Relaxed structures: SnGeSi2O8

In SnGeSi2O8, one O atom in 16 (next to 1 Si) was replaced by H or N. All runs used one cell of 24 atoms, in which the atoms and the lattice relaxed.

SnGeSi2O8 (P-4), relaxed in PBEsol:
{"group": "P-4", "cell": {"a": 5.077, "c": 7.697}, "sites": [["Ge", "1b", 0, 0, 0.5], ["O", "4h", 0.1311, 0.7369, 0.6191], ["O", "4h", 0.2259, 0.3597, 0.8523], ["Si", "2g", 0, 0.5, 0.7342], ["Sn", "1c", 0.5, 0.5, 0]]}

H substituting for O (next to 1 Si) in SnGeSi2O8 (P-4), 1 in 16, spin-polarized, relaxed in PBEsol:
24
Lattice="-5.2323 -5.1778 -0.3086 -4.9675 4.9136 -0.017 -5.3456 -0.3517 -8.0232" pbc="T T T"
Sn -12.608 1.984 -8.052
O -11.552 -2.473 -7.276
O -9.152 -3.708 -7.023
O -9.223 1.442 -6.905
O -6.499 -1.928 -6.718
Si -10.408 -3.038 -6.262
Si -10.311 2.174 -5.928
O -9.877 -1.752 -5.406
O -11.048 0.944 -5.127
O -5.846 0.994 -4.984
O -9.526 3.235 -4.953
Ge -10.403 -0.481 -4.351
Ge -5.144 -0.296 -4.039
O -8.948 0.067 -3.55
O -3.844 0.386 -3.095
O -6.436 -0.894 -3.004
O -6.395 4.065 -2.964
Si -7.824 -0.253 -2.444
Si -2.633 -0.107 -2.107
H -7.464 1.112 -1.866
O -7.193 -3.97 -1.719
O -8.4 -1.161 -1.237
O -3.227 -1.139 -1.013
Sn -7.686 -2.727 -0.324

N substituting for O (next to 1 Si) in SnGeSi2O8 (P-4), 1 in 16, spin-polarized, relaxed in PBEsol:
24
Lattice="-5.038 -5.0614 -0.0197 -5.0669 5.0904 0.0299 -5.0449 -0.0229 -7.7825" pbc="T T T"
Sn -7.576 2.491 -7.753
O -8.931 -3.222 -6.601
O -11.239 -1.826 -6.641
O -6.213 -1.793 -6.614
O -8.992 1.841 -6.615
Si -10.087 -2.51 -5.715
Si -10.123 2.578 -5.702
O -9.463 -1.294 -4.819
O -10.782 1.382 -4.795
O -5.714 1.354 -4.798
O -9.423 3.768 -4.819
Ge -10.124 0.036 -3.895
Ge -5.048 -0.009 -3.923
O -6.424 -0.694 -3.074
O -8.782 0.671 -2.956
O -3.75 0.642 -2.944
O -6.402 4.435 -2.926
Si -7.569 -0.029 -2.118
Si -2.541 -0.011 -2.055
O -6.879 -3.91 -1.171
O -3.219 -1.168 -1.141
O -8.252 -1.129 -1.132
N -6.721 1.034 -1.05
Sn -7.558 2.514 0.014

N substituting for O (next to 1 Si) in SnGeSi2O8 (P-4), 1 in 16, spin-polarized, relaxed in r2SCAN:
24
Lattice="-5.0127 -5.0299 -0.0619 -5.0736 5.0911 -0.0168 -5.1039 -0.0035 -7.816" pbc="T T T"
Sn -12.659 -2.461 -7.877
O -9.085 1.855 -6.755
O -8.993 -3.206 -6.722
O -11.296 -1.849 -6.667
O -6.293 -1.837 -6.587
Si -10.13 -2.546 -5.785
Si -10.184 2.535 -5.774
O -9.505 -1.357 -4.866
O -10.79 1.313 -4.885
O -9.48 3.701 -4.88
O -5.744 1.264 -4.846
Ge -10.13 -0.008 -3.967
Ge -5.063 -0.062 -3.946
O -8.766 0.632 -3.084
O -6.4 -0.726 -3.033
O -3.74 0.598 -3.032
O -6.414 4.425 -2.906
Si -7.549 0.058 -2.185
Si -2.552 0.052 -2.068
N -6.724 1.388 -1.431
O -6.892 -3.732 -1.341
O -3.216 -0.999 -1.034
O -8.158 -0.906 -1.042
Sn -7.565 2.591 -0.061
